Crystal record: Cr2Ni12P7 (P-6)

The starting structure is that of Ti2Co12P7 (P-6), with Ti replaced by Cr, and Co replaced by Ni.

Method
VASP relaxed the atoms and the lattice in PBE, with PBE PAW potentials (P, Cr_pv, Ni_pv), a 520 eV cutoff, Gaussian smearing of 0.1 eV and 4×4×8 k-points along the computed cell's own vectors. The spins are collinear and spin–orbit coupling is left out, so no moment has an orbital part. An atom's moment is the part within a sphere round it, so the atoms' moments needn't add up to the cell's. In a test, such moments on V to Ni lay typically 0.2 to 0.4 μB from measured ordered moments. In a test, a search of spin orders like the one below ended with antiparallel spins for three in four known antiferromagnets, and with parallel ones for seven in eight ferromagnets.

Computing times, on virtual CPUs of a shared Intel Xeon server
Method | k-points | Work | Runs | Total CPU time
PBE (VASP) | 4×4×8 | 1 cell of 21 atoms, relaxed | 5 | 3.1 h
A total includes any relaxation, mostly from another method's geometry, and further runs for band edges, spin states, other properties or references, whose cells and meshes can differ.

The PBE formation energy is against the pure elements, each relaxed by the same method, and has no fitted corrections. In a test on known compounds, such values lay typically 0.05 eV per atom from measured enthalpies, and over 0.18 in one case of ten. It doesn't show whether the crystal is stable against other compounds.

Structure
The crystal is hexagonal (P-6). Its 21-atom cell in fractional coordinates:
a, b, c = 9.033, 9.033, 3.418 Å; α, β, γ = 90°, 90°, 120°
P 0.7956 0.7546 0
P 0.2454 0.041 0
P 0.959 0.2044 0
P 0.6667 0.3333 0.5
P 0.0877 0.6276 0.5
P 0.3724 0.4601 0.5
P 0.5399 0.9123 0.5
Cr 0 0 0.5
Cr 0.3333 0.6667 0
Ni 0.1045 0.3989 0.5
Ni 0.6011 0.7056 0.5
Ni 0.2944 0.8955 0.5
Ni 0.0512 0.7744 0
Ni 0.2256 0.2769 0
Ni 0.7231 0.9488 0
Ni 0.8251 0.608 0.5
Ni 0.392 0.217 0.5
Ni 0.783 0.1749 0.5
Ni 0.8943 0.4274 0
Ni 0.5726 0.4669 0
Ni 0.5331 0.1057 0

Spin moments in μB, in the same order of atoms:
PBE: −0.05 −0.05 −0.05 −0.03 −0.05 −0.05 −0.05 2.78 2.90 −0.13 −0.13 −0.13 −0.13 −0.13 −0.13 −0.10 −0.10 −0.10 −0.12 −0.12 −0.12

Results
Net spin moment of the 21-atom cell: PBE gives 3.98 μB
Formation energy: PBE gives −0.479 eV/atom
Volume: PBE gives 11.50 Å³ per atom

In PBE the state given has parallel spins, and no gap or one of under 0.1 eV. Its spins started with sizes of 3 μB on Cr and 1.5 μB on Ni. The crystal was first relaxed from a start with parallel spins, and one other pattern of signs was then tried at that geometry. The first state is the one given. The other had antiparallel spins that cancel, and lay 31 meV per atom of Cr above it. An order that wasn't tried may lie lower. The relaxation kept the symmetry of the atoms and their starting spins. Any distortions of under 0.02 Å were then averaged out.